Relaxed structures: AuCu3Sn4

One point defect at a time was put into AuCu3Sn4: Cu vacancy (site 2 of 3); Sn-on-Au antisite. The perfect cell has 32 atoms. Its lattice was held, and the atoms relaxed.

AuCu3Sn4 (C2), relaxed in LDA:
{"group": "C2", "cell": {"a": 10.917, "b": 7.181, "c": 8.279, "beta": 112.18}, "sites": [["Au", "4c", 0.1254, 0.869, 0.3111], ["Cu", "4c", 0.1199, 0.3787, 0.5582], ["Cu", "4c", 0.1237, 0.3792, 0.0618], ["Cu", "4c", 0.1309, 0.873, 0.8186], ["Sn", "2a", 0, 0.0514, 0], ["Sn", "2b", 0, 0.0513, 0.5], ["Sn", "4c", 0.0062, 0.5337, 0.7542], ["Sn", "4c", 0.2442, 0.201, 0.879], ["Sn", "4c", 0.249, 0.214, 0.3659]]}

A neutral Cu vacancy (site 2 of 3) in AuCu3Sn4 (C2), 32-atom cell, relaxed in LDA:
31
Lattice="0 -7.1811 0 2.3122 3.5906 7.6725 -10.9169 0 -0.0291" pbc="T T T"
Sn -0.003 -6.824 0
Cu -9.763 -4.465 0.453
Sn -3.071 -5.82 0.88
Sn -8.506 -2.152 0.891
Cu -7.447 -4.511 1.361
Cu -1.981 -0.9 1.413
Sn -6.25 0.208 1.806
Sn -0.855 -3.371 1.913
Au -5.037 -4.53 2.316
Au 0.409 -0.956 2.39
Sn -3.91 -1.995 2.702
Sn -9.333 -5.655 2.781
Cu -2.716 -4.427 3.435
Cu -8.145 -0.874 3.359
Sn -7.017 -3.241 3.791
Sn -1.575 0.361 3.827
Cu -5.887 -0.865 4.221
Cu -0.482 -4.459 4.348
Sn -4.716 1.538 4.824
Sn 0.747 -2.039 4.877
Au -9.008 -4.539 5.251
Au -3.528 -0.978 5.256
Sn -7.772 0.234 5.753
Sn -2.309 -3.38 5.931
Cu -6.62 2.681 6.233
Cu -1.148 -0.889 6.29
Sn -5.551 -2.141 6.708
Sn -0.146 1.5 6.828
Cu 1.153 -0.855 7.212
Cu -4.332 2.714 7.164
Sn -3.113 0.457 7.631

A neutral Sn-on-Au antisite in AuCu3Sn4 (C2), 32-atom cell, relaxed in LDA:
32
Lattice="0 -7.1811 0 2.3122 3.5906 7.6725 -10.9169 0 -0.0291" pbc="T T T"
Sn -0.007 -6.735 0.097
Cu -9.75 -4.417 0.462
Cu -4.334 -0.856 0.495
Sn -3.032 -5.748 0.933
Sn -8.512 -2.119 0.875
Cu -7.451 -4.474 1.37
Cu -2.008 -0.912 1.393
Sn -6.314 0.258 1.838
Sn -0.844 -3.366 1.912
Au -5.043 -4.543 2.342
Au 0.374 -0.975 2.383
Sn -9.343 -5.699 2.671
Sn -3.879 -2.066 2.802
Cu -8.153 -0.865 3.341
Cu -2.696 -4.465 3.398
Sn -6.951 -3.167 3.734
Sn -1.575 0.359 3.844
Cu -5.864 -0.842 4.202
Cu -0.438 -4.486 4.308
Sn -4.708 1.543 4.833
Sn 0.724 -1.949 4.867
Sn -8.997 -4.571 5.279
Au -3.536 -0.947 5.272
Sn -2.296 -3.359 5.786
Sn -7.692 0.101 5.766
Cu -6.605 2.706 6.223
Cu -1.177 -0.947 6.308
Sn -5.552 -2.14 6.721
Sn -0.227 1.387 6.833
Cu 1.15 -0.844 7.212
Cu -4.305 2.723 7.161
Sn -3.177 0.378 7.649
